Relaxed structures: SnWO5

In SnWO5, one Sn atom in 4 was replaced by Al, In or Bi. All runs used one cell of 28 atoms, in which the atoms and the lattice relaxed.

SnWO5 (C2), relaxed in PBEsol (Quantum ESPRESSO):
{"group": "C2", "cell": {"a": 12.679, "b": 4.84, "c": 5.564, "beta": 103.02}, "sites": [["O", "2a", 0, 0.0921, 0], ["O", "2b", 0, 0.9331, 0.5], ["O", "4c", 0.1064, 0.5409, 0.2089], ["O", "4c", 0.1083, 0.4206, 0.737], ["O", "4c", 0.2057, 0.0782, 0.3603], ["O", "4c", 0.2064, 0.9314, 0.8957], ["Sn", "4c", 0.1418, 0.7613, 0.5326], ["W", "4c", 0.1378, 0.255, 0.0284]]}

Al substituting for Sn in SnWO5 (C2), 1 in 4, spin-polarized, relaxed in r2SCAN (VASP):
28
Lattice="6.344 2.4146 0.0447 -1.2953 4.783 5.3167 -1.3159 -4.8227 5.3473" pbc="T T T"
O 2.123 0.411 2.01
Al 3.746 1.196 2.558
O 5.508 1.899 2.634
Sn 1.129 -1.14 2.86
O 2.957 2.692 3.405
O 0.433 -2.787 3.912
O 0.4 1.98 3.897
O 3.936 0.222 4.152
O 3.987 4.999 4.253
O 1.411 -0.348 4.767
O 1.479 4.439 4.777
W 3.432 -1.167 5.168
W 3.321 3.64 5.247
O -1.294 0.399 5.335
O -1.268 -4.379 5.361
W 0.526 -3.502 5.54
W 0.399 1.213 5.508
O 2.276 2.071 5.945
O 2.264 -2.771 6.017
O -0.279 -2.155 6.43
O -0.267 2.639 6.442
O 3.349 -0.388 6.768
O 3.251 4.52 6.794
O 0.849 0.37 7.291
Sn 2.683 1.214 7.857
O -1.921 -0.366 8.013
Sn -0.156 -1.19 8.207
O 1.61 2.714 8.775

Al substituting for Sn in SnWO5 (C2), 1 in 4, spin-polarized, relaxed in PBEsol (Quantum ESPRESSO):
28
Lattice="6.3059 2.4137 0.0544 -1.2798 4.7818 5.3371 -1.3044 -4.8093 5.3558" pbc="T T T"
O 2.145 0.419 2.011
Al 3.811 1.203 2.551
O 5.479 1.946 2.661
Sn 1.054 -1.096 2.867
O 2.942 2.668 3.429
O 0.393 1.984 3.924
O 0.44 -2.782 3.954
O 3.929 0.202 4.143
O 3.979 4.947 4.244
O 1.422 -0.328 4.803
O 1.481 4.437 4.808
W 3.41 -1.159 5.174
W 3.297 3.627 5.279
O -1.252 -4.364 5.361
O -1.29 0.392 5.381
W 0.386 1.202 5.523
W 0.525 -3.486 5.578
O 2.275 2.076 5.946
O 2.259 -2.743 6.02
O -0.29 -2.147 6.461
O -0.227 2.618 6.472
O 3.347 -0.347 6.754
O 3.25 4.513 6.804
O 0.844 0.364 7.304
Sn 2.648 1.225 7.884
O -1.92 -0.31 8.044
Sn -0.158 -1.179 8.242
O 1.581 2.727 8.813

In substituting for Sn in SnWO5 (C2), 1 in 4, spin-polarized, relaxed in r2SCAN (VASP):
28
Lattice="6.4109 2.4126 0.0811 -1.3062 4.8508 5.4036 -1.2815 -4.8643 5.4216" pbc="T T T"
O 2.072 0.309 1.945
In 3.884 1.212 2.624
O -0.592 -0.313 2.75
Sn 1.238 -1.248 2.924
O 2.902 2.855 3.516
O 0.4 -2.798 4.009
O 0.444 2.079 4.014
O 4.032 5.087 4.326
O 4.034 0.171 4.438
O 1.47 -0.338 4.84
O 1.476 4.554 4.847
W 3.409 3.675 5.269
W 3.439 -1.243 5.356
O 5.131 2.858 5.401
O -1.284 -4.441 5.483
W 0.48 -3.602 5.616
W 0.462 1.235 5.575
O 2.306 -2.78 5.985
O 2.321 2.077 6.028
O -0.18 -2.232 6.602
O -0.246 2.593 6.581
O 3.376 4.452 6.86
O 3.36 -0.464 6.96
O 0.886 0.383 7.396
Sn 2.716 1.241 7.963
O 4.478 2.044 8.163
Sn -0.158 -1.129 8.332
O 1.707 2.775 8.912

In substituting for Sn in SnWO5 (C2), 1 in 4, spin-polarized, relaxed in PBEsol (Quantum ESPRESSO):
28
Lattice="6.3741 2.412 0.076 -1.3 4.8408 5.4297 -1.2835 -4.8506 5.4425" pbc="T T T"
O 2.114 0.321 1.939
In 3.945 1.241 2.619
O -0.576 -0.278 2.748
Sn 1.178 -1.202 2.932
O 2.873 2.825 3.544
O 0.395 -2.789 4.049
O 0.407 2.076 4.049
O 4.007 5.048 4.328
O 4 0.161 4.426
O 1.471 -0.319 4.891
O 1.469 4.541 4.878
W 3.372 3.653 5.291
W 3.415 -1.227 5.365
O -1.274 -4.42 5.479
O 5.086 2.847 5.454
W 0.477 -3.585 5.647
W 0.436 1.218 5.594
O 2.28 -2.752 5.987
O 2.302 2.08 6.043
O -0.21 -2.238 6.641
O -0.225 2.563 6.623
O 3.355 4.441 6.865
O 3.349 -0.437 6.957
O 0.864 0.36 7.414
Sn 2.667 1.242 7.996
O 4.43 2.087 8.202
Sn -0.175 -1.141 8.377
O 1.66 2.778 8.958

Bi substituting for Sn in SnWO5 (C2), 1 in 4, spin-polarized, relaxed in r2SCAN (VASP):
28
Lattice="6.4042 2.413 0.0493 -1.3461 4.8866 5.4628 -1.3028 -4.8782 5.4656" pbc="T T T"
O 2.111 0.298 1.911
Bi 4.035 1.278 2.641
O -0.5 -0.268 2.726
Sn 1.194 -1.243 2.923
O 2.843 2.882 3.557
O 0.386 -2.818 4.029
O 0.403 2.085 4.046
O 3.953 5.112 4.373
O 4.029 0.232 4.536
O 1.475 -0.33 4.889
O 1.414 4.568 4.886
W 3.343 3.691 5.322
W 3.36 -1.215 5.388
O 5.064 2.889 5.443
O 5.075 -2.002 5.51
W 0.416 -3.637 5.635
W 0.411 1.239 5.604
O 2.288 -2.786 5.964
O 2.278 2.083 6.071
O -0.249 2.593 6.627
O -0.187 -2.259 6.657
O 3.293 -0.477 7.01
O 3.367 4.389 6.951
O 0.82 0.372 7.453
Sn 2.617 1.254 8.038
O 4.394 2.025 8.201
Sn -0.237 -1.136 8.387
O 1.646 2.847 8.965

Bi substituting for Sn in SnWO5 (C2), 1 in 4, spin-polarized, relaxed in PBEsol (Quantum ESPRESSO) (doubtful):
28
Lattice="6.3781 2.4113 0.0637 -1.3286 4.8839 5.4649 -1.2874 -4.8688 5.4614" pbc="T T T"
O 2.101 0.293 1.907
Bi 4.013 1.278 2.64
O -0.501 -0.259 2.727
Sn 1.183 -1.249 2.926
O 2.854 2.886 3.571
O 0.397 -2.828 4.041
O 0.414 2.079 4.056
O 3.948 5.099 4.385
O 4.029 0.232 4.539
O 1.483 -0.325 4.91
O 1.423 4.559 4.911
W 3.329 3.688 5.337
W 3.352 -1.207 5.387
O 5.063 -1.988 5.519
O 5.054 2.896 5.459
W 0.419 -3.634 5.646
W 0.411 1.229 5.608
O 2.289 -2.776 5.963
O 2.285 2.096 6.068
O -0.232 2.582 6.625
O -0.178 -2.26 6.659
O 3.296 -0.473 7.004
O 3.389 4.405 6.954
O 0.83 0.377 7.445
Sn 2.625 1.255 8.045
O 4.393 2.067 8.212
Sn -0.222 -1.129 8.396
O 1.662 2.857 8.98
